Relaxed structures: Sn2S3Se

One point defect at a time was put into Sn2S3Se: S vacancy (site 1 of 3); Se-on-Sn antisite (next to 3 S and 3 Se). The perfect cell has 24 atoms. Its lattice was held, and the atoms relaxed.

A neutral S vacancy (site 1 of 3) in Sn2S3Se (P3m1), 24-atom cell, relaxed in PBE+D3(BJ) (VASP):
23
Lattice="0 -6.4225 3.708 0 6.4225 3.708 -11.7837 0 0" pbc="T T T"
S -5.782 0.034 0.067
Sn -10.396 -1.101 1.805
Se -8.791 1.061 1.789
S -5.782 -3.174 1.919
Sn -4.633 1.272 1.887
S -5.839 3.414 2.208
S -0.087 -0.048 3.629
S -2.885 1.855 3.568
Sn -10.454 -4.312 3.658
Se -8.791 -2.196 3.669
S -5.927 0.006 3.723
Sn -10.418 2.109 3.652
Se -8.791 4.259 3.673
S -2.963 -4.255 3.759
Sn -4.633 -2.216 3.901
Sn -3.76 4.401 3.918
S -2.885 -1.052 5.246
S -0.118 -3.236 5.523
Sn -10.418 -1.106 5.508
Se -8.803 1.046 5.524
S -0.129 3.188 5.498
Sn -4.365 1.081 5.585
S -0.129 -0.047 7.366

A neutral Se-on-Sn antisite (next to 3 S and 3 Se) in Sn2S3Se (P3m1), 24-atom cell, relaxed in PBE+D3(BJ) (VASP):
{"group": "P3m1", "cell": {"a": 7.416, "c": 11.784}, "sites": [["S", "1a", 0, 0, 0.248], ["S", "1c", "2/3", "1/3", 0.0066], ["S", "1c", "2/3", "1/3", 0.4975], ["S", "3d", 0.1655, 0.3309, 0.0065], ["S", "3d", 0.167, 0.3339, 0.4966], ["S", "3d", 0.5003, 0.0006, 0.2478], ["Se", "1a", 0, 0, 0.8726], ["Se", "1b", "1/3", "2/3", 0.7452], ["Se", "3d", 0.3294, 0.1647, 0.7445], ["Sn", "1b", "1/3", "2/3", 0.3712], ["Sn", "3d", 0.0041, 0.5021, 0.8858], ["Sn", "3d", 0.3328, 0.1664, 0.3719]]}
